Relaxed structures: Ta2WAl

Superlattices of Ta2WAl and Nb2WAl were built with (001) interfaces. Each has n planes of Ta and then n of Nb, and n was varied. Each stands free: its atoms and lattice relaxed, so the two kinds of layer share one in-plane lattice. The two pure crystals are given unstrained, in the same structure.

TaNbWAl (P4mm), 1 + 1 superlattice, relaxed in PBEsol (VASP):
{"group": "P4mm", "cell": {"a": 3.309, "c": 6.047}, "sites": [["Al", "1b", 0.5, 0.5, 0.499], ["Nb", "1a", 0, 0, 0.2467], ["Ta", "1a", 0, 0, 0.755], ["W", "1b", 0.5, 0.5, 0.9993]]}

TaNbWAl (P4/mmm), 2 + 2 superlattice, relaxed in PBEsol (VASP):
{"group": "P4/mmm", "cell": {"a": 3.309, "c": 12.095}, "sites": [["Al", "1c", 0.5, 0.5, 0], ["Al", "1d", 0.5, 0.5, 0.5], ["Nb", "2g", 0, 0, 0.1273], ["Ta", "2g", 0, 0, 0.373], ["W", "2h", 0.5, 0.5, 0.2509]]}

TaNbWAl (P4mm), 3 + 3 superlattice, relaxed in r2SCAN (VASP):
{"group": "P4mm", "cell": {"a": 3.335, "c": 18.176}, "sites": [["Al", "1b", 0.5, 0.5, 0.1664], ["Al", "1b", 0.5, 0.5, 0.5004], ["Al", "1b", 0.5, 0.5, 0.8331], ["Nb", "1a", 0, 0, 0.0818], ["Nb", "1a", 0, 0, 0.2512], ["Nb", "1a", 0, 0, 0.4161], ["Ta", "1a", 0, 0, 0.585], ["Ta", "1a", 0, 0, 0.7491], ["Ta", "1a", 0, 0, 0.9174], ["W", "1b", 0.5, 0.5, 0.3336], ["W", "1b", 0.5, 0.5, 0.6669], ["W", "1b", 0.5, 0.5, 0.9991]]}

TaNbWAl (P4mm), 3 + 3 superlattice, relaxed in PBEsol (VASP):
{"group": "P4mm", "cell": {"a": 3.31, "c": 18.127}, "sites": [["Al", "1b", 0.5, 0.5, 0.1664], ["Al", "1b", 0.5, 0.5, 0.5001], ["Al", "1b", 0.5, 0.5, 0.8332], ["Nb", "1a", 0, 0, 0.0818], ["Nb", "1a", 0, 0, 0.2514], ["Nb", "1a", 0, 0, 0.4156], ["Ta", "1a", 0, 0, 0.5851], ["Ta", "1a", 0, 0, 0.7488], ["Ta", "1a", 0, 0, 0.9179], ["W", "1b", 0.5, 0.5, 0.3335], ["W", "1b", 0.5, 0.5, 0.6668], ["W", "1b", 0.5, 0.5, 0.9994]]}

TaNbWAl (P4/mmm), 4 + 4 superlattice, relaxed in r2SCAN (VASP):
{"group": "P4/mmm", "cell": {"a": 3.335, "c": 24.242}, "sites": [["Al", "2h", 0.5, 0.5, 0.1255], ["Al", "2h", 0.5, 0.5, 0.3754], ["Nb", "2g", 0, 0, 0.0617], ["Nb", "2g", 0, 0, 0.189], ["Ta", "2g", 0, 0, 0.312], ["Ta", "2g", 0, 0, 0.4386], ["W", "1c", 0.5, 0.5, 0], ["W", "1d", 0.5, 0.5, 0.5], ["W", "2h", 0.5, 0.5, 0.2509]]}

TaNbWAl (P4/mmm), 4 + 4 superlattice, relaxed in PBEsol (VASP):
{"group": "P4/mmm", "cell": {"a": 3.307, "c": 24.22}, "sites": [["Al", "2h", 0.5, 0.5, 0.1254], ["Al", "2h", 0.5, 0.5, 0.3754], ["Nb", "2g", 0, 0, 0.0614], ["Nb", "2g", 0, 0, 0.1891], ["Ta", "2g", 0, 0, 0.3117], ["Ta", "2g", 0, 0, 0.4387], ["W", "1c", 0.5, 0.5, 0], ["W", "1d", 0.5, 0.5, 0.5], ["W", "2h", 0.5, 0.5, 0.2507]]}
